Relaxed structures: CO2

In CO2 at 4 GPa, every O atom was replaced by S, Se or Te. Each began in the structure of CO2, and the atoms and the lattice relaxed at 4 GPa within its symmetry.

CS2 (P42/mnm), at 4 GPa, relaxed in LDA (CP2K):
{"group": "P4_2/mnm", "cell": {"a": 4.624, "c": 5.229}, "sites": [["C", "2b", 0, 0, 0.5], ["S", "4g", 0.2364, 0.2364, 0.5]]}

CSe2 (P42/mnm), at 4 GPa, relaxed in HSE06+D3 (VASP):
{"group": "P4_2/mnm", "cell": {"a": 5.01, "c": 5.624}, "sites": [["C", "2b", 0, 0, 0.5], ["Se", "4g", 0.2368, 0.2368, 0.5]]}

CSe2 (P42/mnm), at 4 GPa, relaxed in rVV10 (our DFT code):
{"group": "P4_2/mnm", "cell": {"a": 4.992, "c": 5.57}, "sites": [["C", "2b", 0, 0, 0.5], ["Se", "4g", 0.2415, 0.2415, 0.5]]}

CSe2 (P42/mnm), at 4 GPa, relaxed in r2SCAN+D3(BJ) (our DFT code):
{"group": "P4_2/mnm", "cell": {"a": 4.97, "c": 5.589}, "sites": [["C", "2b", 0, 0, 0.5], ["Se", "4g", 0.2394, 0.2394, 0.5]]}

CSe2 (P42/mnm), at 4 GPa, relaxed in optB88-vdW (VASP):
{"group": "P4_2/mnm", "cell": {"a": 4.98, "c": 5.576}, "sites": [["C", "2b", 0, 0, 0.5], ["Se", "4g", 0.2417, 0.2417, 0.5]]}

CSe2 (P42/mnm), at 4 GPa, relaxed in LDA (CP2K):
{"group": "P4_2/mnm", "cell": {"a": 4.89, "c": 5.34}, "sites": [["C", "2b", 0, 0, 0.5], ["Se", "4g", 0.2435, 0.2435, 0.5]]}
